Relaxed structures: TiWAsP

Films of TiWAsP with (010) faces were cut to different thicknesses. Each has the bulk's composition, and bare surfaces. Indices refer to the conventional cell of the ordered crystal (Imm2). The in-plane lattice was held at the bulk's, and all atoms relaxed.

The (010) surface of TiWAsP (Imm2), 5.0 Å film, relaxed in PBEsol (Quantum ESPRESSO):
12
Lattice="3.266 0 0 0 11.2598 0 0 0 16.3026" pbc="T T F"
As 0 9.455 6.3
Ti 0 2.478 6.469
P 1.633 6.668 6.609
W 1.633 0.094 6.672
P 0 0.944 8.151
As 1.633 3.656 8.151
W 0 5.744 8.151
Ti 1.633 8.544 8.151
W 1.633 0.094 9.63
P 1.633 6.668 9.694
Ti 0 2.478 9.834
As 0 9.455 10.002

The (010) surface of TiWAsP (Imm2), 6.6 Å film, relaxed in PBEsol (Quantum ESPRESSO):
16
Lattice="3.266 0 0 0 11.2598 0 0 0 17.9539" pbc="T T F"
As 0 9.532 6.258
P 1.633 6.647 6.441
Ti 0 2.362 6.536
W 1.633 0.127 6.837
As 1.633 3.675 8.026
W 0 5.702 7.992
Ti 1.633 8.5 8.033
P 0 0.972 8.395
P 1.633 6.602 9.559
Ti 0 2.87 9.921
As 0 9.305 9.928
W 1.633 0.073 9.962
W 0 5.757 11.117
Ti 1.633 7.992 11.418
P 0 1.017 11.513
As 1.633 3.902 11.695

The (010) surface of TiWAsP (Imm2), 8.3 Å film, relaxed in PBEsol (Quantum ESPRESSO):
20
Lattice="3.266 0 0 0 11.2598 0 0 0 19.6052" pbc="T T F"
As 0 9.518 6.271
Ti 0 2.405 6.454
P 1.633 6.533 6.568
W 1.633 0.141 6.7
As 1.633 3.725 7.989
Ti 1.633 8.446 8.027
W 0 5.718 8.195
P 0 0.973 8.27
W 1.633 0.014 9.803
Ti 0 2.87 9.803
P 1.633 6.687 9.803
As 0 9.309 9.803
P 0 0.973 11.335
W 0 5.718 11.411
As 1.633 3.725 11.616
Ti 1.633 8.446 11.578
W 1.633 0.141 12.905
P 1.633 6.533 13.037
Ti 0 2.405 13.151
As 0 9.518 13.335

The (010) surface of TiWAsP (Imm2), 9.9 Å film, relaxed in PBEsol (Quantum ESPRESSO):
24
Lattice="3.266 0 0 0 11.2598 0 0 0 21.2565" pbc="T T F"
As 0 9.513 6.23
Ti 0 2.369 6.483
P 1.633 6.541 6.525
W 1.633 0.121 6.767
As 1.633 3.7 7.986
Ti 1.633 8.446 8
W 0 5.7 8.129
P 0 0.95 8.324
P 1.633 6.662 9.741
As 0 9.363 9.744
Ti 0 2.852 9.816
W 1.633 0.059 9.906
W 0 5.689 11.351
Ti 1.633 8.482 11.441
P 0 1.032 11.516
As 1.633 3.734 11.512
P 1.633 6.58 12.933
W 1.633 0.07 13.128
Ti 0 2.817 13.257
As 0 9.33 13.27
W 0 5.751 14.489
P 0 0.911 14.731
Ti 1.633 7.999 14.773
As 1.633 3.883 15.026
